Relaxed structures: AgBr

One point defect at a time was put into AgBr: Br vacancy; Ag vacancy; Br interstitial. The perfect cell has 32 atoms. Its lattice was held, and the atoms relaxed.

A neutral Br vacancy in AgBr (Fm-3m), 32-atom cell, relaxed in PBE (Quantum ESPRESSO):
31
Lattice="-5.8388 -5.8388 -5.8388 -5.8388 -5.8388 5.8388 -5.8388 5.8388 -5.8388" pbc="T T T"
Ag -8.788 -0.013 -8.769
Br -11.598 -2.925 -5.962
Br -14.597 -5.693 -5.864
Br -5.882 -2.915 -5.851
Ag -8.73 2.882 -5.909
Ag -11.656 -5.84 -5.822
Ag -5.846 -5.828 -5.833
Ag -14.572 -2.948 -5.807
Ag -8.742 -2.918 -5.835
Br -8.76 0.163 -5.825
Br -5.714 2.918 -5.714
Br -8.781 -3.099 -2.957
Br -14.5 -8.772 -2.884
Br -8.835 -8.577 -2.933
Ag -8.779 -5.837 -2.929
Br -5.702 -5.681 -2.921
Br -11.871 -5.596 -2.919
Ag -11.77 -2.876 -2.916
Ag -5.826 -2.895 -2.916
Br -11.627 -0.163 -2.925
Br -5.894 -0.116 -2.925
Ag -8.756 -0.004 -2.923
Ag -2.936 -0.037 -2.936
Ag -5.839 2.913 -2.919
Br -2.908 -0.232 -0.199
Ag -11.661 -5.844 -0.021
Ag -5.843 -5.834 -0.012
Ag -8.743 -2.913 -0.007
Br -5.93 -2.911 0.016
Br -8.747 -6.036 0.168
Ag -5.826 -2.924 2.92

A neutral Ag vacancy in AgBr (Fm-3m), 32-atom cell, spin-polarized, relaxed in PBE (Quantum ESPRESSO):
{"group": "Im-3m", "cell": {"a": 11.678}, "sites": [["Ag", "6b", 0, 0, 0.5], ["Ag", "24h", 0, 0.2474, 0.2474], ["Br", "8c", 0.25, 0.25, 0.25], ["Br", "12d", 0, 0.25, 0.5], ["Br", "12e", 0, 0, 0.2591]]}

A neutral Br interstitial in AgBr (Fm-3m), 32-atom cell, relaxed in PBE (Quantum ESPRESSO):
{"group": "I-43m", "cell": {"a": 11.678}, "sites": [["Ag", "8c", 0.1319, 0.1319, 0.1319], ["Ag", "24g", 0.1102, 0.3674, 0.3674], ["Br", "2a", 0, 0, 0], ["Br", "8c", 0.1631, 0.1631, 0.8369], ["Br", "24g", 0.1144, 0.1144, 0.3721]]}
